Relaxed structures: SrZrO3

Hydrostatic pressure was applied to SrZrO3. The atoms and the lattice relaxed at each pressure.

SrZrO3 (Pm-3m), at 1.5 GPa, relaxed in PBEsol (VASP):
{"group": "Pm-3m", "cell": {"a": 4.121}, "sites": [["O", "3d", 0, 0, 0.5], ["Sr", "1b", 0.5, 0.5, 0.5], ["Zr", "1a", 0, 0, 0]]}

SrZrO3 (Pm-3m), at 3 GPa, relaxed in PBEsol (VASP):
{"group": "Pm-3m", "cell": {"a": 4.11}, "sites": [["O", "3d", 0, 0, 0.5], ["Sr", "1b", 0.5, 0.5, 0.5], ["Zr", "1a", 0, 0, 0]]}
